Relaxed structures: HgCr2S4

A uniaxial stress strained HgCr2S4 along [001]. Positive strain is tensile. Indices refer to the conventional cell of the ordered crystal (Fd-3m). The atoms and the rest of the lattice relaxed, so that the only stress is the imposed one.

HgCr2S4 (Fd-3m), spin-polarized, relaxed in PBEsol (Quantum ESPRESSO):
{"group": "Fd-3m", "origin": 2, "cell": {"a": 10.166}, "sites": [["Cr", "16d", 0, 0, 0.5], ["Hg", "8a", 0.125, 0.125, 0.125], ["S", "32e", 0.0167, 0.0167, 0.7333]]}

HgCr2S4 (Fd-3m), -1% uniaxial strain along [001], spin-polarized, relaxed in PBEsol (Quantum ESPRESSO):
{"group": "I4_1/amd", "origin": 2, "cell": {"a": 7.216, "c": 10.065}, "sites": [["Cr", "8c", 0, 0, 0], ["Hg", "4b", 0, 0.25, 0.375], ["S", "16h", 0, 0.035, 0.7651]]}

HgCr2S4 (Fd-3m), -2% uniaxial strain along [001], spin-polarized, relaxed in PBEsol (Quantum ESPRESSO):
{"group": "I4_1/amd", "origin": 2, "cell": {"a": 7.244, "c": 9.963}, "sites": [["Cr", "8c", 0, 0, 0], ["Hg", "4b", 0, 0.25, 0.375], ["S", "16h", 0, 0.0366, 0.7634]]}

HgCr2S4 (Fd-3m), -3% uniaxial strain along [001], spin-polarized, relaxed in PBEsol (Quantum ESPRESSO):
{"group": "I4_1/amd", "origin": 2, "cell": {"a": 7.273, "c": 9.861}, "sites": [["Cr", "8c", 0, 0, 0], ["Hg", "4b", 0, 0.25, 0.375], ["S", "16h", 0, 0.0381, 0.7616]]}

HgCr2S4 (Fd-3m), -3% uniaxial strain along [001], other dimensions held, spin-polarized, relaxed in PBEsol (Quantum ESPRESSO):
{"group": "I4_1/amd", "origin": 2, "cell": {"a": 7.189, "c": 9.861}, "sites": [["Cr", "8c", 0, 0, 0], ["Hg", "4b", 0, 0.25, 0.375], ["S", "16h", 0, 0.0364, 0.7626]]}
